Relaxed structures: In3P2As

Films of In3P2As with (010) faces were cut to different thicknesses. Each has the bulk's composition, and bare surfaces. Indices refer to the conventional cell of the ordered crystal (Imm2). On the cubic axes of the simpler crystal in which P and As aren't told apart, (010) is of the type {110}. The in-plane lattice was held at the bulk's, and all atoms relaxed.

The (010) surface of In3P2As (Imm2), 6.4 Å film, relaxed in PBE (GPAW):
6
Lattice="4.2591 0.0003 0 0.0004 6.0163 0 0 0 17.3758" pbc="T T F"
P 0 4.537 6.335
In 2.13 3.25 6.875
As 2.13 1.293 8.688
In 0 5.694 8.688
In 2.13 3.25 10.501
P 0 4.537 11.04

The (010) surface of In3P2As (Imm2), 12.8 Å film, relaxed in PBE (GPAW):
12
Lattice="4.2591 0.0003 0 0.0004 6.0163 0 0 0 23.7763" pbc="T T F"
P 0 4.59 6.321
In 2.13 3.351 6.965
In 0 5.841 8.586
As 2.13 1.399 8.733
P 0 4.427 10.785
In 2.13 2.953 10.928
In 0 5.961 12.848
P 2.13 1.419 12.991
As 0 4.407 15.043
In 2.13 2.833 15.191
In 0 0.342 16.811
P 2.13 1.582 17.455

The (010) surface of In3P2As (Imm2), 19.2 Å film, relaxed in PBE (GPAW):
18
Lattice="4.2591 0.0003 0 0.0004 6.0163 0 0 0 30.1768" pbc="T T F"
P 0 4.627 6.329
In 2.13 3.383 6.961
In 0 5.868 8.602
As 2.13 1.428 8.722
P 0 4.461 10.805
In 2.13 2.985 10.907
In 0 5.981 12.889
P 2.13 1.434 12.957
In 2.13 2.886 15.088
As 0 4.463 15.088
P 2.13 1.434 17.22
In 0 5.981 17.287
In 2.13 2.985 19.269
P 0 4.461 19.372
As 2.13 1.428 21.454
In 0 5.868 21.575
In 2.13 3.383 23.216
P 0 4.627 23.848
